Computed properties of CoAgAs4 (R-3m)

The starting structure is that of NiSi2 (Fm-3m), with Ni replaced by equal parts of Co and Ag and Si replaced by As in one ordered arrangement.

How was it computed?
Structure relaxed by PBE in the program GPAW. Relaxed separately: the machine-learned potential MACE-MPA-0.

Computing times, on virtual CPUs of a shared server
Method | k-points | One run
PBE (GPAW) | 11×11×11 | 4.3 min on 6 CPUs
MACE-MPA-0 | n/a | under 1 s on 1 CPU
One run is the wall time to compute the 6-atom cell from scratch, at fixed geometry with those k-points, plus any analysis of its bands, orbitals and charges, which differs between methods.

The density of states is a broadened average over interpolated bands, and can be 20% or more from the value at the Fermi level itself. The properties listed below are for a state with no moment on Co.

Where are the atoms?
The crystal is trigonal (R-3m). Its primitive cell in fractional coordinates:
a, b, c = 4.217, 4.217, 7.657 Å; α, β, γ = 90°, 105.98°, 120°
Co 0 0.5 0.5
As 0.7759 0.388 0.1639
As 0.2635 0.1317 0.3952
As 0.7365 0.8683 0.6048
As 0.2241 0.612 0.8361
Ag 0 0 0

What does the calculation predict?
Method | Formation energy (eV/atom) | Volume per atom (Å³) | Density of states at E_F (states/eV per atom)
PBE | 0.089 | 18.63 | 0.45
MACE-MPA-0 | 0.095 | 18.73 | n/a

It has no band gap in PBE, and the states at the Fermi level are mainly Co d and As p.

What is known of its stability?
At 0 K, MACE-MPA-0 finds it unstable, with imaginary vibration at the zone centre (down to 38i cm⁻¹). In PBE it is unstable against its elements.